Relaxed structures: HgCdSeTe

In HgCdSeTe, every Hg atom was replaced by Be or Pb. Each began in the structure of HgCdSeTe, and the atoms and the lattice relaxed within its symmetry.

BeCdSeTe (R3m), unstable to distortion according to a learned potential, relaxed in PBEsol (GPAW):
{"group": "R3m", "cell": {"a": 3.772, "c": 19.802}, "sites": [["Be", "3a", 0, 0, 0.9924], ["Cd", "3a", 0, 0, 0.5057], ["Se", "3a", 0, 0, 0.2642], ["Te", "3a", 0, 0, 0.7377]]}

PbCdSeTe (R3m), held on the lattice of HgCdSeTe, relaxed in PBEsol (GPAW):
{"group": "R3m", "cell": {"a": 4.1, "c": 20.457}, "sites": [["Cd", "3a", 0, 0, 0.4938], ["Pb", "3a", 0, 0, 0.005], ["Se", "3a", 0, 0, 0.7586], ["Te", "3a", 0, 0, 0.2426]]}
